Monoclinic CaNbSbO6 from first principles

CaNbSbO6 was modelled from BaNb2O6 (C2/m) by replacing 50% of the Nb by Sb in an ordered pattern, then replacing Ba by Ca.

How was it computed?
r2SCAN: meta-GGA DFT (our DFT code), gave the structure
HSE06: hybrid DFT (our DFT code), at the r2SCAN geometry
PBEsol: plane-wave DFT (our DFT code), relaxed for itself

Computing times, on virtual CPUs of a shared AMD EPYC server
Method | k-points | One run
r2SCAN (our DFT code) | 7×7×4 | 73 s on 1 CPU
PBEsol (our DFT code) | 7×7×4 | 50 s on 1 CPU
MS1 (VASP) | 7×7×4 | not given
r2SCAN (our DFT code, second run) | 7×7×4 | 2.1 min on 1 CPU
HSE06 (our DFT code) | 4×4×2 | 42 s on 1 CPU
DD-r2SCANH (VASP) | 4×4×2 | not given
HSE06+BSE (VASP) | 7×7×3 | not given
One run is the wall time to compute the 9-atom cell from scratch, at fixed geometry with those k-points, plus any analysis of its bands, orbitals and charges, which differs between methods. One run of DD-r2SCANH (VASP) leaves out the run for its permittivity. The time of a method with +BSE in its name includes its semilocal bands and screening, but not the run whose gap it borrows.

Spin-orbit coupling is left out of the properties listed below, though the crystal holds Sb.

Where are the atoms?
{"space_group": "Cm (No. 8)", "abc_angstrom": [10.051, 3.851, 7.236], "angles": [90, 117.23, 90], "sites": [["O", "2a", 0.0141, 0, 0.6883], ["O", "2a", 0.9901, 0, 0.3258], ["O", "2a", 0.2912, 0, 0.435], ["O", "2a", 0.7009, 0, 0.5635], ["O", "2a", 0.3444, 0, 0.8797], ["O", "2a", 0.6696, 0, 0.1202], ["Sb", "2a", 0.1751, 0, 0.6188], ["Nb", "2a", 0.8205, 0, 0.3784], ["Ca", "2a", 0.9939, 0, 0.9904]]}

What does the calculation predict?
Band gap (eV): r2SCAN gives 3.53, HSE06 gives 4.65, PBEsol gives 2.87
Formation energy (eV/atom): r2SCAN gives −2.506, PBEsol gives −2.348
Volume per atom (Å³): r2SCAN gives 13.83, PBEsol gives 13.79
Mean static permittivity: r2SCAN gives 12.6, PBEsol gives 13.8
Bulk modulus (GPa): PBEsol gives 92
Harmonic-mean electron mass (m_e): PBEsol gives 0.707

In r2SCAN the valence edge is mainly O p. The hybrid DD-r2SCANH in the program VASP disagrees on the band gap, giving 5.85 eV. Excitons were added by the Bethe-Salpeter equation (HSE06+BSE, in VASP), on PBEsol bands moved rigidly to the gap of HSE06. In tests, such excitons' binding energies lay up to 35% above those of published calculations. The ions are held still. In a polar crystal their screening weakens the real binding, at times severalfold if it is well under 1 eV. The equation's k-mesh and limited bands can put its refractive index 5% off, or 10% near the absorption edge. HSE06's gap is often 1 to 3 eV too narrow in a wide-gap crystal, and about 1 eV in a thin film, which puts the excitons too low by as much, and an index up to 15% too high. In HSE06+BSE, the lowest direct exciton's binding energy is 0.94 eV, the lowest bright exciton's energy is 3.72 eV and the mean refractive index at 589 nm is 2.07. The binding energy counts from the smallest direct gap, and that exciton is bright.

What is known of its stability?
At 0 K, r2SCAN finds no imaginary vibration at the zone centre.